Monoclinic Ge4Sn5SiC6 from first principles

This crystal was derived from Ge2Si3C3 (Pm; itself made from C by substitution) by replacing 83.3% of the Si by Sn in an ordered pattern.

Method
We optimised the atoms and lattice with plane-wave r2SCAN in VASP, keeping the symmetry. For comparison we relaxed it with PBEsol (VASP) and the machine-learned potential PET-MAD-S 1.6.

Computing times, on virtual CPUs of a shared Intel Xeon server
Method | k-points | One run
r2SCAN (VASP) | 6×6×6 | 4.7 min on 16 CPUs
PBEsol (VASP) | 6×6×6 | 3.4 min on 8 CPUs
PET-MAD-S 1.6 | n/a | under 1 s on 1 CPU
One run is the wall time to compute the 16-atom cell from scratch, at fixed geometry with those k-points, plus any analysis of its bands, orbitals and charges, which differs between methods.

The formation energy's elemental references include diamond-cubic C. The density of states is a broadened average over interpolated bands, and can be 20% or more from the value at the Fermi level itself.

Structure
The crystal is monoclinic (Cm). Its primitive cell in POSCAR format:
Ge4Sn5SiC6
1.0
-5.188 3.6004 -0.0217
5.188 3.6004 0.0217
-0.0306 -3.6004 -7.2664
C Sn Si Ge
6 5 1 4
Direct
0.8519 0.5805 0.9773
0.3968 0.1254 0.9773
0.5168 0.6941 0.2109
0.0175 0.2255 0.243
0.8556 0.4297 0.7941
0.3644 0.9385 0.7941
0.0272 0.9802 0.0075
0.6379 0.0881 0.2265
0.1384 0.5886 0.2265
0.708 0.0357 0.7437
0.2248 0.548 0.7728
0.5323 0.4754 0.0077
0.7175 0.7433 0.4607
0.22 0.2634 0.4834
0.6427 0.3891 0.5373
0.1482 0.8946 0.5373

Stability
At 0 K, PET-MAD-S 1.6 finds no imaginary vibration in a supercell of 64 atoms. In r2SCAN it is unstable against its elements.

Properties
Formation energy (eV/atom): r2SCAN gives 0.603, PBEsol gives 0.599, PET-MAD-S 1.6 gives 0.613
Volume per atom (Å³): r2SCAN gives 16.97, PBEsol gives 16.78, PET-MAD-S 1.6 gives 16.73
Bulk modulus (GPa): PET-MAD-S 1.6 gives 111
Density of states within 0.4 eV of E_F (states/eV per atom): r2SCAN gives 0.07, PBEsol gives 0.12

It has no band gap in r2SCAN.